Relaxed structures: CaCdBr4

Sheets with different numbers of (100) layers were taken from layered CaCdBr4, stacked as in the bulk. Indices refer to the conventional cell of the ordered crystal (C2/m). On the hexagonal axes of the simpler crystal in which Ca and Cd aren't told apart, (100) is of the type {0001}. Each sheet stands free in vacuum, and its atoms and in-plane lattice relaxed.

A sheet of CaCdBr4 (C2/m), 1 layer, relaxed in PBE+D3(BJ) (GPAW):
6
Lattice="7.0602 0 0 0 4.0969 0 0 0 16.205" pbc="T T F"
Br 2.43 0 6.514
Br 5.83 2.048 6.486
Ca 0 0 8.102
Cd 3.53 2.048 8.102
Br 4.63 0 9.691
Br 1.23 2.048 9.719

A sheet of CaCdBr4 (C2/m), 2 layers, relaxed in PBE+D3(BJ) (GPAW):
12
Lattice="7.0666 0 0 0 4.0989 0 0 0 22.4978" pbc="T T F"
Br 2.426 0 6.493
Br 5.838 2.049 6.468
Ca 7.064 0 8.087
Cd 3.533 2.049 8.075
Br 4.627 0 9.656
Br 1.235 2.049 9.691
Br 7.014 0 12.807
Br 3.621 2.049 12.842
Cd 4.715 0 14.423
Ca 1.184 2.049 14.41
Br 2.41 0 16.03
Br 5.823 2.049 16.005
